Relaxed structures: CaZn2Sb2

Biaxial strain was applied to CaZn2Sb2 in the (0001) plane. Positive strain is tensile. The atoms and the rest of the lattice relaxed, so that the only stress is the imposed one.

CaZn2Sb2 (P-3m1), relaxed in optB86b-vdW (VASP):
{"group": "P-3m1", "cell": {"a": 4.458, "c": 7.386}, "sites": [["Ca", "1a", 0, 0, 0], ["Sb", "2d", "1/3", "2/3", 0.2546], ["Zn", "2d", "1/3", "2/3", 0.6334]]}

CaZn2Sb2 (P-3m1), relaxed in r2SCAN+D4 (our DFT code):
{"group": "P-3m1", "cell": {"a": 4.422, "c": 7.419}, "sites": [["Ca", "1a", 0, 0, 0], ["Sb", "2d", "1/3", "2/3", 0.258], ["Zn", "2d", "1/3", "2/3", 0.6319]]}

CaZn2Sb2 (P-3m1), relaxed in LDA (SIESTA):
{"group": "P-3m1", "cell": {"a": 4.385, "c": 7.211}, "sites": [["Ca", "1a", 0, 0, 0], ["Sb", "2d", "1/3", "2/3", 0.2521], ["Zn", "2d", "1/3", "2/3", 0.6297]]}

CaZn2Sb2 (P-3m1), -0.5% biaxial strain in the (0001) plane, relaxed in r2SCAN (our DFT code):
{"group": "P-3m1", "cell": {"a": 4.419, "c": 7.486}, "sites": [["Ca", "1a", 0, 0, 0], ["Sb", "2d", "1/3", "2/3", 0.2589], ["Zn", "2d", "1/3", "2/3", 0.6311]]}

CaZn2Sb2 (P-3m1), -0.5% biaxial strain in the (0001) plane, relaxed in PBEsol (our DFT code):
{"group": "P-3m1", "cell": {"a": 4.39, "c": 7.366}, "sites": [["Ca", "1a", 0, 0, 0], ["Sb", "2d", "1/3", "2/3", 0.2564], ["Zn", "2d", "1/3", "2/3", 0.6311]]}

CaZn2Sb2 (P-3m1), -0.5% biaxial strain in the (0001) plane, relaxed in optB86b-vdW (VASP):
{"group": "P-3m1", "cell": {"a": 4.436, "c": 7.415}, "sites": [["Ca", "1a", 0, 0, 0], ["Sb", "2d", "1/3", "2/3", 0.2545], ["Zn", "2d", "1/3", "2/3", 0.6319]]}

CaZn2Sb2 (P-3m1), -0.5% biaxial strain in the (0001) plane, relaxed in r2SCAN+D4 (our DFT code):
{"group": "P-3m1", "cell": {"a": 4.4, "c": 7.443}, "sites": [["Ca", "1a", 0, 0, 0], ["Sb", "2d", "1/3", "2/3", 0.258], ["Zn", "2d", "1/3", "2/3", 0.6307]]}

CaZn2Sb2 (P-3m1), -0.5% biaxial strain in the (0001) plane, relaxed in LDA (SIESTA):
{"group": "P-3m1", "cell": {"a": 4.363, "c": 7.241}, "sites": [["Ca", "1a", 0, 0, 0], ["Sb", "2d", "1/3", "2/3", 0.2521], ["Zn", "2d", "1/3", "2/3", 0.6281]]}

CaZn2Sb2 (P-3m1), -1% biaxial strain in the (0001) plane, relaxed in optB86b-vdW (VASP):
{"group": "P-3m1", "cell": {"a": 4.414, "c": 7.445}, "sites": [["Ca", "1a", 0, 0, 0], ["Sb", "2d", "1/3", "2/3", 0.2545], ["Zn", "2d", "1/3", "2/3", 0.6304]]}

CaZn2Sb2 (P-3m1), -1% biaxial strain in the (0001) plane, relaxed in r2SCAN+D4 (our DFT code):
{"group": "P-3m1", "cell": {"a": 4.378, "c": 7.465}, "sites": [["Ca", "1a", 0, 0, 0], ["Sb", "2d", "1/3", "2/3", 0.258], ["Zn", "2d", "1/3", "2/3", 0.6296]]}

CaZn2Sb2 (P-3m1), -1% biaxial strain in the (0001) plane, relaxed in LDA (SIESTA):
{"group": "P-3m1", "cell": {"a": 4.341, "c": 7.269}, "sites": [["Ca", "1a", 0, 0, 0], ["Sb", "2d", "1/3", "2/3", 0.252], ["Zn", "2d", "1/3", "2/3", 0.6263]]}

CaZn2Sb2 (P-3m1), -1.5% biaxial strain in the (0001) plane, relaxed in r2SCAN (our DFT code):
{"group": "P-3m1", "cell": {"a": 4.374, "c": 7.531}, "sites": [["Ca", "1a", 0, 0, 0], ["Sb", "2d", "1/3", "2/3", 0.2588], ["Zn", "2d", "1/3", "2/3", 0.6288]]}

CaZn2Sb2 (P-3m1), -1.5% biaxial strain in the (0001) plane, relaxed in PBEsol (our DFT code):
{"group": "P-3m1", "cell": {"a": 4.346, "c": 7.419}, "sites": [["Ca", "1a", 0, 0, 0], ["Sb", "2d", "1/3", "2/3", 0.2563], ["Zn", "2d", "1/3", "2/3", 0.6282]]}

CaZn2Sb2 (P-3m1), -1.5% biaxial strain in the (0001) plane, relaxed in optB86b-vdW (VASP):
{"group": "P-3m1", "cell": {"a": 4.391, "c": 7.471}, "sites": [["Ca", "1a", 0, 0, 0], ["Sb", "2d", "1/3", "2/3", 0.2545], ["Zn", "2d", "1/3", "2/3", 0.629]]}

CaZn2Sb2 (P-3m1), -1.5% biaxial strain in the (0001) plane, relaxed in r2SCAN+D4 (our DFT code):
{"group": "P-3m1", "cell": {"a": 4.356, "c": 7.488}, "sites": [["Ca", "1a", 0, 0, 0], ["Sb", "2d", "1/3", "2/3", 0.258], ["Zn", "2d", "1/3", "2/3", 0.6283]]}

CaZn2Sb2 (P-3m1), -1.5% biaxial strain in the (0001) plane, relaxed in LDA (SIESTA):
{"group": "P-3m1", "cell": {"a": 4.319, "c": 7.298}, "sites": [["Ca", "1a", 0, 0, 0], ["Sb", "2d", "1/3", "2/3", 0.252], ["Zn", "2d", "1/3", "2/3", 0.6245]]}

CaZn2Sb2 (P-3m1), -1.5% biaxial strain in the (0001) plane, other dimensions held, relaxed in r2SCAN (our DFT code):
{"group": "P-3m1", "cell": {"a": 4.374, "c": 7.462}, "sites": [["Ca", "1a", 0, 0, 0], ["Sb", "2d", "1/3", "2/3", 0.2579], ["Zn", "2d", "1/3", "2/3", 0.6295]]}

CaZn2Sb2 (P-3m1), -1.5% biaxial strain in the (0001) plane, other dimensions held, relaxed in PBEsol (our DFT code):
{"group": "P-3m1", "cell": {"a": 4.346, "c": 7.338}, "sites": [["Ca", "1a", 0, 0, 0], ["Sb", "2d", "1/3", "2/3", 0.2552], ["Zn", "2d", "1/3", "2/3", 0.6293]]}

CaZn2Sb2 (P-3m1), -1.5% biaxial strain in the (0001) plane, other dimensions held, relaxed in optB86b-vdW (VASP):
{"group": "P-3m1", "cell": {"a": 4.391, "c": 7.386}, "sites": [["Ca", "1a", 0, 0, 0], ["Sb", "2d", "1/3", "2/3", 0.2533], ["Zn", "2d", "1/3", "2/3", 0.63]]}

CaZn2Sb2 (P-3m1), -1.5% biaxial strain in the (0001) plane, other dimensions held, relaxed in r2SCAN+D4 (our DFT code):
{"group": "P-3m1", "cell": {"a": 4.356, "c": 7.418}, "sites": [["Ca", "1a", 0, 0, 0], ["Sb", "2d", "1/3", "2/3", 0.2571], ["Zn", "2d", "1/3", "2/3", 0.6291]]}

CaZn2Sb2 (P-3m1), -1.5% biaxial strain in the (0001) plane, other dimensions held, relaxed in LDA (SIESTA):
{"group": "P-3m1", "cell": {"a": 4.319, "c": 7.213}, "sites": [["Ca", "1a", 0, 0, 0], ["Sb", "2d", "1/3", "2/3", 0.2507], ["Zn", "2d", "1/3", "2/3", 0.6261]]}
